PbZnSSe (R-3m)

This crystal was built from PbHgSSe (R-3m; itself made from PbS by substitution) by replacing Hg by Zn.

VASP relaxed the cell in r2SCAN, with PBE PAW potentials (S, Zn, Se, Pb_d), a 450 eV cutoff, Gaussian smearing of 0.1 eV. That geometry also served for SCAN+rVV10 (VASP). A copy was also relaxed with PBEsol (VASP) and the machine-learned potential PET-MAD-S 1.6.

Computing times, on virtual CPUs of a shared AMD EPYC server
Method | k-points | One run
r2SCAN (VASP) | 11×11×11 | 3.1 min on 16 CPUs
PBEsol (VASP) | 11×11×11 | 3.4 min on 4 CPUs
SCAN+rVV10 (VASP) | 11×11×11 | 8.1 min on 8 CPUs
PET-MAD-S 1.6 | n/a | under 1 s on 1 CPU
One run is the wall time to compute the 8-atom cell from scratch, at fixed geometry with those k-points, plus any analysis of its bands, orbitals and charges, which differs between methods.

A machine-learned potential finds that this structure, once disturbed, distorts and gains at least 159 meV per atom. Spin-orbit coupling is left out of the properties listed below, though the crystal holds Pb. The formation energy's elemental references include the S8 molecule. SCAN+rVV10 is the meta-GGA SCAN with nonlocal correlation for dispersion forces. SCAN+rVV10 typically makes a semiconductor's gap 0.8 eV too narrow. The density of states is a broadened average over interpolated bands, and can be 20% or more from the value at the Fermi level itself.

The crystal is trigonal (R-3m). Its primitive cell in extended XYZ format, in Å:
8
Lattice="1.97 3.4122 0 -1.97 3.4122 0 0 -2.2748 13.2843" pbc="T T T"
S 0 4.55 3.845
S 0 0 9.439
Se 0 2.275 6.642
Se 0 0 0
Zn 0 4.55 8.143
Zn 0 0 5.141
Pb 0 2.275 1.968
Pb 0 2.275 11.316

Property | r2SCAN | PBEsol | PET-MAD-S 1.6 | SCAN+rVV10
Band gap (eV) | 0.02 | 0.00 | n/a | 0.00
Formation energy (eV/atom) | −0.566 | −0.454 | −0.592 | n/a
Volume per atom (Å³) | 22.32 | 21.61 | 22.31 | n/a
Bulk modulus (GPa) | n/a | n/a | 66 | n/a
Density of states at E_F (states/eV per atom) | n/a | 0.04 | n/a | 0.02

At 0 K, PET-MAD-S 1.6 finds it unstable, with imaginary vibration at the zone centre (down to 70i cm⁻¹).